Relaxed structures: RuPt2

In RuPt2, a fraction x of the Ru atoms was replaced by Fe. Every composition used one cell of 12 atoms with 4 of these sites, and the atoms and the lattice relaxed.

RuPt2 (C2/m), relaxed in PBEsol (our DFT code):
{"group": "C2/m", "cell": {"a": 3.852, "b": 3.852, "c": 6.15, "beta": 108.21}, "sites": [["Pt", "4i", 0.1599, 0.5, 0.3205], ["Ru", "2a", 0, 0, 0]]}

RuPt2 (C2/m), relaxed in BEEF-vdW (VASP):
{"group": "C2/m", "cell": {"a": 3.919, "b": 3.92, "c": 6.258, "beta": 108.21}, "sites": [["Pt", "4i", 0.1594, 0.5, 0.3197], ["Ru", "2a", 0, 0, 0]]}

RuPt2 (C2/m), relaxed in r2SCAN (our DFT code):
{"group": "C2/m", "cell": {"a": 3.87, "b": 3.87, "c": 6.191, "beta": 108.15}, "sites": [["Pt", "4i", 0.1592, 0.5, 0.3196], ["Ru", "2a", 0, 0, 0]]}

RuPt2 (C2/m), relaxed in HSE06 (our DFT code):
{"group": "C2/m", "cell": {"a": 3.848, "b": 3.847, "c": 6.181, "beta": 108.08}, "sites": [["Pt", "4i", 0.1583, 0.5, 0.318], ["Ru", "2a", 0, 0, 0]]}

RuPt2 (C2/m), relaxed in HSEsol (our DFT code):
{"group": "C2/m", "cell": {"a": 3.821, "b": 3.819, "c": 6.135, "beta": 108.09}, "sites": [["Pt", "4i", 0.1585, 0.5, 0.3184], ["Ru", "2a", 0, 0, 0]]}

FeRu3Pt8 (C2/m), spin-polarized, not the ground state, relaxed in r2SCAN (our DFT code) (doubtful):
{"group": "C2/m", "cell": {"a": 7.739, "b": 7.736, "c": 6.185, "beta": 108.24}, "sites": [["Fe", "2a", 0, 0, 0], ["Pt", "4i", 0.1694, 0, 0.6785], ["Pt", "4i", 0.1713, 0.5, 0.6844], ["Pt", "8j", 0.08, 0.2499, 0.32], ["Ru", "2b", 0, 0.5, 0], ["Ru", "4e", 0.25, 0.25, 0]]}

FeRuPt4 (Cmmm), spin-polarized, relaxed in PBEsol (our DFT code):
{"group": "Cmmm", "cell": {"a": 3.827, "b": 11.638, "c": 3.832}, "sites": [["Fe", "2a", 0, 0, 0], ["Pt", "4i", 0, 0.3416, 0], ["Pt", "4j", 0, 0.1596, 0.5], ["Ru", "2c", 0, 0.5, 0.5]]}

FeRuPt4 (started in Cmmm), spin-polarized, relaxed in BEEF-vdW (VASP):
{"group": "P2/m", "cell": {"a": 3.902, "b": 3.908, "c": 6.234, "beta": 108.22}, "sites": [["Fe", "1a", 0, 0, 0], ["Pt", "2m", 0.3418, 0, 0.6836], ["Pt", "2n", 0.1592, 0.5, 0.3184], ["Ru", "1e", 0.5, 0.5, 0]]}

FeRuPt4 (started in Cmmm), spin-polarized, relaxed in HSE06 (our DFT code) (doubtful):
{"group": "P2/m", "cell": {"a": 3.841, "b": 3.843, "c": 6.207, "beta": 107.94}, "sites": [["Fe", "1a", 0, 0, 0], ["Pt", "2m", 0.3409, 0, 0.6811], ["Pt", "2n", 0.1608, 0.5, 0.3222], ["Ru", "1e", 0.5, 0.5, 0]]}

FeRuPt4 (started in Cmmm), spin-polarized, relaxed in HSEsol (our DFT code) (doubtful):
{"group": "P2/m", "cell": {"a": 3.812, "b": 3.813, "c": 6.153, "beta": 107.96}, "sites": [["Fe", "1a", 0, 0, 0], ["Pt", "2m", 0.3408, 0, 0.6807], ["Pt", "2n", 0.1607, 0.5, 0.3221], ["Ru", "1e", 0.5, 0.5, 0]]}

FePt2 (C2/m), spin-polarized, relaxed in PBEsol (our DFT code):
{"group": "C2/m", "cell": {"a": 3.836, "b": 3.836, "c": 6.006, "beta": 108.62}, "sites": [["Fe", "2a", 0, 0, 0], ["Pt", "4i", 0.1575, 0.5, 0.3155]]}

FePt2 (C2/m), spin-polarized, relaxed in BEEF-vdW (VASP):
{"group": "C2/m", "cell": {"a": 3.919, "b": 3.92, "c": 6.104, "beta": 108.71}, "sites": [["Fe", "2a", 0, 0, 0], ["Pt", "4i", 0.1573, 0.5, 0.3142]]}

FePt2 (C2/m), spin-polarized, relaxed in r2SCAN (our DFT code):
{"group": "C2/m", "cell": {"a": 3.883, "b": 3.884, "c": 6.037, "beta": 108.75}, "sites": [["Fe", "2a", 0, 0, 0], ["Pt", "4i", 0.1576, 0.5, 0.3151]]}

FePt2 (C2/m), spin-polarized, relaxed in HSEsol (our DFT code):
{"group": "C2/m", "cell": {"a": 3.824, "b": 3.827, "c": 6.09, "beta": 108.27}, "sites": [["Fe", "2a", 0, 0, 0], ["Pt", "4i", 0.1595, 0.5, 0.3192]]}
